Tetragonal Ag2ZnSn from first principles

Ag2ZnSn was built from Ag2ZnIn (I-4m2) by replacing In by Sn.

r2SCAN: meta-GGA DFT (our DFT code), gave the structure
PBEsol: plane-wave DFT (our DFT code), relaxed for itself

Computing times, on virtual CPUs of a shared AMD EPYC server
Method | k-points | One run
r2SCAN (our DFT code) | 13×13×13 | 70 s on 1 CPU
PBEsol (our DFT code) | 13×13×13 | 59 s on 1 CPU
r2SCAN+D3(BJ) (GPAW) | 13×13×13 | not given
HSE06 (our DFT code) | 11×11×11 | 55 s on 12 CPUs
HSE03 (our DFT code) | 11×11×11 | 58 s on 12 CPUs
One run is the wall time to compute the 4-atom cell from scratch, at fixed geometry with those k-points, plus any analysis of its bands, orbitals and charges, which differs between methods.

A machine-learned potential finds that this structure, once disturbed, distorts and gains at least 11 meV per atom. The plasma energy is the unscreened one, from the bands' slopes on the Fermi surface, which was sampled on a fine grid of its own, and not on the k-mesh. It is not the plasmon's energy, which is shifted by transitions between bands. Among metals that have been measured, Drude fits to optical data mostly come within 10% of such values for simple and noble metals. They are up to about 40% lower for transition metals and their compounds, and lower still for strongly correlated ones. The mean over directions is a root mean square. The product ρλ of resistivity and mean free path follows from the Fermi surface alone, which was sampled on a fine grid of its own, and not on the k-mesh. It assumes one mean free path λ for all electrons, and gives neither ρ nor λ by itself. The smaller it is, the less resistivity a thin film's or wire's surfaces add. As a guide to real films it is rough: among metals that have been measured, fits to resistivity against thickness match it for some, and are larger for most, at times tenfold. The mean over directions is a harmonic one.

The crystal is tetragonal (I-4m2). Its primitive cell in fractional coordinates:
a, b, c = 5.16, 5.16, 5.16 Å; α, β, γ = 132.15°, 132.15°, 69.99°
Zn 0.5 0.5 0
Ag 0 0 0
Ag 0.25 0.75 0.5
Sn 0.75 0.25 0.5

Property | r2SCAN | PBEsol
Formation energy (eV/atom) | 0.104 | 0.025
Volume per atom (Å³) | 18.51 | 17.95
Drude plasma energy (mean over directions), in eV | 7.95 | 7.86
Resistivity times mean free path, ρλ (mean over directions), in 10⁻¹⁶ Ω m² | 9.5 | 9.5

It has no band gap in r2SCAN. It has none in HSE06 or HSE03 either. Local-orbital optB88-vdW in the program CP2K disagrees on the volume per atom, giving 19.94 Å³. SOGGA11 in the program VASP disagrees on the volume per atom, giving 19.81 Å³.

At 0 K, PBEsol finds no imaginary vibration at the zone centre. In r2SCAN it is unstable against its elements.